Relaxed structures: CSi3

In CSi3, every Si atom was replaced by Sn or Pb. Each began in the structure of CSi3, and the atoms and the lattice relaxed within its symmetry.

CSn3 (P-4m2), unstable to distortion according to a learned potential, relaxed in PBEsol (VASP):
{"group": "P-4m2", "cell": {"a": 3.374, "c": 8.317}, "sites": [["C", "1a", 0, 0, 0], ["Sn", "1c", 0.5, 0.5, 0.5], ["Sn", "2g", 0, 0.5, 0.8381]]}
